Crystal record: MnIr7 (I4/mmm)

MnIr7 was modelled from RuRh7 (Fm-3m) by replacing Ru by Mn, then replacing Rh by Ir.

The geometry is from PBEsol (420 eV cutoff) under symmetry constraints. Single-point runs followed with the hybrid HSE06. Values from the machine-learned potential SevenNet-l3i5 follow a separate relaxation.

Computing times, on virtual CPUs of a shared AMD EPYC server
Method | k-points | One run
PBEsol | 6×6×4 | 2.4 min on 1 CPU
r2SCAN | 6×6×4 | 87 s on 2 CPUs
HSE06 | 6×6×4 | 73 s on 16 CPUs
SevenNet-l3i5 | n/a | under 1 s on 1 CPU
PBEsol+DMFT (w2dynamics) | 8×8×8 | not given
One run is the wall time to compute the 16-atom cell from scratch, at fixed geometry with those k-points, plus any analysis of its bands, orbitals and charges, which differs between methods. DMFT's k-points and times are for primitive cells, which can have fewer atoms, and one run covers its bands and all the iterations of its loop.

To within 0.02 Å, the relaxed crystal has the higher symmetry Fm-3m. In a test of crystals so near a higher symmetry, about one in twenty had stopped over 1 meV per atom short of its minimum. The formation energy's elemental references include antiferromagnetic fcc Mn. HSE06 tends to make a metal's bands too wide and its moments too large, so a GGA is often nearer to measurement. The density of states is a broadened average over interpolated bands, and can be 20% or more from the value at the Fermi level itself. Bulk MnIr7 was computed with one antiparallel order, which can lower its symmetry. At its relaxed geometry under PBEsol, the parallel order ends about 100 meV per magnetic atom higher, and no other order was tried.

The crystal is tetragonal (I4/mmm). Its 16-atom cell in POSCAR format:
MnIr7
1.0
0 3.8045 -3.8045
0 -3.8045 -3.8045
-7.6237 0 0
Mn Ir
2 14
Direct
0 0 0
0.5 0.5 0.5
0 0 0.5
0 0.5 0
0.25 0.25 0.75
0 0.5 0.5
0.75 0.75 0.75
0.75 0.25 0.75
0.25 0.75 0.75
0.5 0.5 0
0.5 0 0.5
0.75 0.75 0.25
0.5 0 0
0.25 0.25 0.25
0.25 0.75 0.25
0.75 0.25 0.25

Property | Method and value
Formation energy (eV/atom) | PBEsol gives −0.081, SevenNet-l3i5 gives −0.095
Volume per atom (Å³) | PBEsol gives 13.79, SevenNet-l3i5 gives 14.23
Bulk modulus (GPa) | SevenNet-l3i5 gives 334
Density of states within 0.4 eV of E_F (states/eV per atom) | PBEsol gives 0.94, HSE06 gives 0.64

It has no band gap in PBEsol, and the states at the Fermi level are mainly Ir d. It has none in HSE06 either. Dynamical mean-field theory (PBEsol+DMFT in w2dynamics; U = 6 eV and J = 0.76 eV on Mn d) describes the paramagnet at 600 K. Such results depend on U and J. The paramagnet is a bad metal, in which d electrons of Mn scatter too strongly to form quasiparticles, so it has no mass enhancement. It has unscreened d moments of up to 2.2 μB.

At 0 K, PBEsol finds no imaginary vibration at the zone centre.